Computed properties of GaAl6P3As4 (C2/m)

The starting structure is that of AlAs (Fm-3m), with 1/7 of the Al replaced by Ga and 3/7 of the As replaced by P in one ordered arrangement.

We optimised the atoms and lattice with plane-wave PBEsol in our DFT code, keeping the symmetry. For comparison we relaxed it with the hybrid HSE06 (our DFT code) and the machine-learned potential PET-OMat-S.

Computing times, on virtual CPUs of a shared AMD EPYC server
Method | k-points | One run
PBEsol (our DFT code) | 9×9×3 | 89 s on 1 CPU
SCAN+rVV10 (VASP) | 9×9×3 | not given
r2SCAN (our DFT code) | 9×9×3 | 71 s on 1 CPU
HSE06 (our DFT code) | 9×9×3 | 96 s on 8 CPUs
PET-OMat-S | n/a | under 1 s on 1 CPU
One run is the wall time to compute the 14-atom cell from scratch, at fixed geometry with those k-points, plus any analysis of its bands, orbitals and charges, which differs between methods.

The formation energy's elemental references include orthorhombic P. HSE06 tends to make a metal's bands too wide and its moments too large, so a GGA is often nearer to measurement. The density of states is a broadened average over interpolated bands, and can be 20% or more from the value at the Fermi level itself.

data_GaAl6P3As4
_symmetry_space_group_name_H-M 'C2/m'
_symmetry_Int_Tables_number 12
_cell_length_a 12.149
_cell_length_b 3.627
_cell_length_c 11.004
_cell_angle_alpha 90
_cell_angle_beta 94.99
_cell_angle_gamma 90
loop_
_atom_site_label
_atom_site_fract_x
_atom_site_fract_y
_atom_site_fract_z
Al1 0.4172 0 0.202
Al2 0.1411 0 0.0635
Al3 0.2896 0 0.6522
P1 0.782 0 0.1379
P2 0 0.5 0
Ga1 0 0 0.5
As1 0.3528 0 0.4252
As2 0.0677 0 0.2779

Property | Method and value
Formation energy (eV/atom) | PBEsol gives −0.257, HSE06 gives −0.274, PET-OMat-S gives −0.221
Volume per atom (Å³) | PBEsol gives 17.25, HSE06 gives 17.32, PET-OMat-S gives 17.81
Bulk modulus (GPa) | PBEsol gives 94, PET-OMat-S gives 84
Density of states within 0.4 eV of E_F (states/eV per atom) | PBEsol gives 0.36, HSE06 gives 0.28
Shear modulus (GPa) | PBEsol gives 38, PET-OMat-S gives 43

It has no band gap in PBEsol, and the states at the Fermi level are mainly As p and P p. It has none in HSE06 either.

At 0 K, PBEsol finds no imaginary vibration at the zone centre.